Relaxed structures: PSF3

Hydrostatic pressure was applied to PSF3. The atoms and the lattice relaxed at each pressure.

PSF3 (Pmn21), relaxed in rVV10 (our DFT code) (doubtful: two programs disagree under rVV10):
{"group": "Pmn2_1", "cell": {"a": 6.574, "b": 5.86, "c": 4.753}, "sites": [["F", "2a", 0, 0.7174, 0.3183], ["F", "4b", 0.1819, 0.6383, 0.8938], ["P", "2a", 0, 0.7891, 0], ["S", "2a", 0, 0.1027, 0.9089]]}

PSF3 (Pmn21), relaxed in r2SCAN+D3(BJ) (our DFT code) (doubtful: two programs disagree under rVV10):
{"group": "Pmn2_1", "cell": {"a": 6.634, "b": 5.858, "c": 4.714}, "sites": [["F", "2a", 0, 0.7143, 0.3151], ["F", "4b", 0.1772, 0.6388, 0.8937], ["P", "2a", 0, 0.7854, 0.0005], ["S", "2a", 0, 0.0964, 0.9117]]}

PSF3 (Pmn21), relaxed in LDA (VASP):
{"group": "Pmn2_1", "cell": {"a": 6.266, "b": 5.69, "c": 4.55}, "sites": [["F", "2a", 0, 0.7154, 0.3282], ["F", "4b", 0.1879, 0.6338, 0.8917], ["P", "2a", 0, 0.7882, 0], ["S", "2a", 0, 0.1073, 0.9033]]}

PSF3 (Pmn21), relaxed in optPBE-vdW (VASP):
{"group": "Pmn2_1", "cell": {"a": 6.653, "b": 5.885, "c": 4.768}, "sites": [["F", "2a", 0, 0.7139, 0.3162], ["F", "4b", 0.1797, 0.638, 0.893], ["P", "2a", 0, 0.7876, 0.9998], ["S", "2a", 0, 0.0991, 0.9127]]}

PSF3 (Pmn21), relaxed in r2SCAN+D4 (our DFT code):
{"group": "Pmn2_1", "cell": {"a": 6.652, "b": 5.863, "c": 4.725}, "sites": [["F", "2a", 0, 0.7145, 0.3144], ["F", "4b", 0.1767, 0.6391, 0.894], ["P", "2a", 0, 0.7855, 0.0005], ["S", "2a", 0, 0.0963, 0.912]]}

PSF3 (Pmn21), relaxed in PBEsol+D3 (SIESTA):
{"group": "Pmn2_1", "cell": {"a": 6.172, "b": 5.809, "c": 4.556}, "sites": [["F", "2a", 0, 0.7232, 0.3352], ["F", "4b", 0.1942, 0.6355, 0.8935], ["P", "2a", 0, 0.794, 0.9995], ["S", "2a", 0, 0.1084, 0.893]]}

PSF3 (Pmn21), at 0.5 GPa, relaxed in HSE06+D3 (VASP) (doubtful: two programs disagree under rVV10):
{"group": "Pmn2_1", "cell": {"a": 6.654, "b": 5.873, "c": 4.756}, "sites": [["F", "2a", 0, 0.7147, 0.3111], ["F", "4b", 0.1764, 0.6407, 0.8943], ["P", "2a", 0, 0.7864, 0.0003], ["S", "2a", 0, 0.0951, 0.9146]]}

PSF3 (Pmn21), at 0.5 GPa, relaxed in rVV10 (our DFT code) (doubtful: two programs disagree under rVV10):
{"group": "Pmn2_1", "cell": {"a": 6.444, "b": 5.795, "c": 4.68}, "sites": [["F", "2a", 0, 0.7168, 0.3231], ["F", "4b", 0.1855, 0.6369, 0.8924], ["P", "2a", 0, 0.7894, 0.0001], ["S", "2a", 0, 0.1061, 0.9068]]}

PSF3 (Pmn21), at 0.5 GPa, relaxed in r2SCAN+D3(BJ) (our DFT code) (doubtful: two programs disagree under rVV10):
{"group": "Pmn2_1", "cell": {"a": 6.483, "b": 5.782, "c": 4.636}, "sites": [["F", "2a", 0, 0.7135, 0.3202], ["F", "4b", 0.1812, 0.6369, 0.8922], ["P", "2a", 0, 0.7854, 0.0005], ["S", "2a", 0, 0.1002, 0.9096]]}

PSF3 (Pmn21), at 0.5 GPa, relaxed in LDA (VASP):
{"group": "Pmn2_1", "cell": {"a": 6.173, "b": 5.646, "c": 4.499}, "sites": [["F", "2a", 0, 0.7156, 0.3318], ["F", "4b", 0.1907, 0.6332, 0.8908], ["P", "2a", 0, 0.789, 0], ["S", "2a", 0, 0.1102, 0.9014]]}

PSF3 (Pmn21), at 0.5 GPa, relaxed in optPBE-vdW (VASP):
{"group": "Pmn2_1", "cell": {"a": 6.516, "b": 5.828, "c": 4.704}, "sites": [["F", "2a", 0, 0.7148, 0.3205], ["F", "4b", 0.1834, 0.6372, 0.8923], ["P", "2a", 0, 0.7885, 0.9998], ["S", "2a", 0, 0.1026, 0.9099]]}

PSF3 (Pmn21), at 0.5 GPa, relaxed in r2SCAN+D4 (our DFT code):
{"group": "Pmn2_1", "cell": {"a": 6.495, "b": 5.787, "c": 4.644}, "sites": [["F", "2a", 0, 0.7135, 0.3196], ["F", "4b", 0.1809, 0.637, 0.8924], ["P", "2a", 0, 0.7854, 0.0005], ["S", "2a", 0, 0.0999, 0.9098]]}

PSF3 (Pmn21), at 0.5 GPa, relaxed in PBEsol+D3 (SIESTA):
{"group": "Pmn2_1", "cell": {"a": 6.082, "b": 5.762, "c": 4.523}, "sites": [["F", "2a", 0, 0.7222, 0.3373], ["F", "4b", 0.1968, 0.6344, 0.8927], ["P", "2a", 0, 0.7941, 0.9996], ["S", "2a", 0, 0.1109, 0.8925]]}

PSF3 (Pmn21), at 1 GPa, relaxed in HSE06+D3 (VASP) (doubtful: two programs disagree under rVV10):
{"group": "Pmn2_1", "cell": {"a": 6.523, "b": 5.808, "c": 4.688}, "sites": [["F", "2a", 0, 0.7145, 0.3157], ["F", "4b", 0.1799, 0.6389, 0.8934], ["P", "2a", 0, 0.7864, 0.0003], ["S", "2a", 0, 0.0981, 0.912]]}

PSF3 (Pmn21), at 1 GPa, relaxed in rVV10 (our DFT code) (doubtful: two programs disagree under rVV10):
{"group": "Pmn2_1", "cell": {"a": 6.348, "b": 5.747, "c": 4.628}, "sites": [["F", "2a", 0, 0.7168, 0.3266], ["F", "4b", 0.1882, 0.636, 0.8915], ["P", "2a", 0, 0.7899, 0], ["S", "2a", 0, 0.1089, 0.905]]}

PSF3 (Pmn21), at 1 GPa, relaxed in r2SCAN+D3(BJ) (our DFT code) (doubtful: two programs disagree under rVV10):
{"group": "Pmn2_1", "cell": {"a": 6.375, "b": 5.731, "c": 4.581}, "sites": [["F", "2a", 0, 0.7134, 0.3239], ["F", "4b", 0.1842, 0.6358, 0.8914], ["P", "2a", 0, 0.7858, 0.0005], ["S", "2a", 0, 0.1031, 0.9076]]}

PSF3 (Pmn21), at 1 GPa, relaxed in LDA (VASP):
{"group": "Pmn2_1", "cell": {"a": 6.098, "b": 5.611, "c": 4.459}, "sites": [["F", "2a", 0, 0.7158, 0.3346], ["F", "4b", 0.1929, 0.6327, 0.8901], ["P", "2a", 0, 0.7895, 0], ["S", "2a", 0, 0.1124, 0.8999]]}

PSF3 (Pmn21), at 1 GPa, relaxed in optPBE-vdW (VASP):
{"group": "Pmn2_1", "cell": {"a": 6.415, "b": 5.782, "c": 4.655}, "sites": [["F", "2a", 0, 0.7156, 0.3239], ["F", "4b", 0.1862, 0.6367, 0.8916], ["P", "2a", 0, 0.7894, 0.9998], ["S", "2a", 0, 0.1055, 0.9078]]}

PSF3 (Pmn21), at 1 GPa, relaxed in r2SCAN+D4 (our DFT code):
{"group": "Pmn2_1", "cell": {"a": 6.384, "b": 5.734, "c": 4.588}, "sites": [["F", "2a", 0, 0.7134, 0.3235], ["F", "4b", 0.184, 0.6359, 0.8915], ["P", "2a", 0, 0.7857, 0.0005], ["S", "2a", 0, 0.1028, 0.9078]]}

PSF3 (Pmn21), at 1 GPa, relaxed in PBEsol+D3 (SIESTA):
{"group": "Pmn2_1", "cell": {"a": 6.019, "b": 5.721, "c": 4.483}, "sites": [["F", "2a", 0, 0.721, 0.34], ["F", "4b", 0.1988, 0.6331, 0.8917], ["P", "2a", 0, 0.7937, 0.9997], ["S", "2a", 0, 0.1126, 0.8915]]}

PSF3 (Pmn21), at 1.5 GPa, relaxed in HSE06+D3 (VASP) (doubtful: two programs disagree under rVV10):
{"group": "Pmn2_1", "cell": {"a": 6.419, "b": 5.757, "c": 4.638}, "sites": [["F", "2a", 0, 0.7154, 0.3191], ["F", "4b", 0.1827, 0.6382, 0.8929], ["P", "2a", 0, 0.7872, 0.0002], ["S", "2a", 0, 0.1013, 0.9096]]}

PSF3 (Pmn21), at 1.5 GPa, relaxed in rVV10 (our DFT code) (doubtful: two programs disagree under rVV10):
{"group": "Pmn2_1", "cell": {"a": 6.27, "b": 5.709, "c": 4.587}, "sites": [["F", "2a", 0, 0.717, 0.3294], ["F", "4b", 0.1905, 0.6353, 0.8909], ["P", "2a", 0, 0.7904, 0], ["S", "2a", 0, 0.1111, 0.9034]]}

PSF3 (Pmn21), at 1.5 GPa, relaxed in r2SCAN+D3(BJ) (our DFT code) (doubtful: two programs disagree under rVV10):
{"group": "Pmn2_1", "cell": {"a": 6.291, "b": 5.69, "c": 4.539}, "sites": [["F", "2a", 0, 0.7135, 0.3269], ["F", "4b", 0.1866, 0.635, 0.8907], ["P", "2a", 0, 0.7861, 0.0005], ["S", "2a", 0, 0.1053, 0.906]]}

PSF3 (Pmn21), at 1.5 GPa, relaxed in LDA (VASP):
{"group": "Pmn2_1", "cell": {"a": 6.034, "b": 5.583, "c": 4.427}, "sites": [["F", "2a", 0, 0.716, 0.337], ["F", "4b", 0.1949, 0.6322, 0.8896], ["P", "2a", 0, 0.79, 0], ["S", "2a", 0, 0.1141, 0.8984]]}

PSF3 (Pmn21), at 1.5 GPa, relaxed in optPBE-vdW (VASP):
{"group": "Pmn2_1", "cell": {"a": 6.328, "b": 5.746, "c": 4.615}, "sites": [["F", "2a", 0, 0.7164, 0.3267], ["F", "4b", 0.1886, 0.6362, 0.8913], ["P", "2a", 0, 0.7901, 0.9997], ["S", "2a", 0, 0.1078, 0.9057]]}

PSF3 (Pmn21), at 1.5 GPa, relaxed in r2SCAN+D4 (our DFT code):
{"group": "Pmn2_1", "cell": {"a": 6.298, "b": 5.694, "c": 4.545}, "sites": [["F", "2a", 0, 0.7135, 0.3265], ["F", "4b", 0.1864, 0.635, 0.8909], ["P", "2a", 0, 0.786, 0.0005], ["S", "2a", 0, 0.105, 0.906]]}

PSF3 (Pmn21), at 1.5 GPa, relaxed in PBEsol+D3 (SIESTA):
{"group": "Pmn2_1", "cell": {"a": 5.967, "b": 5.692, "c": 4.457}, "sites": [["F", "2a", 0, 0.7213, 0.3417], ["F", "4b", 0.2004, 0.6333, 0.8912], ["P", "2a", 0, 0.7947, 0.9998], ["S", "2a", 0, 0.1149, 0.8908]]}
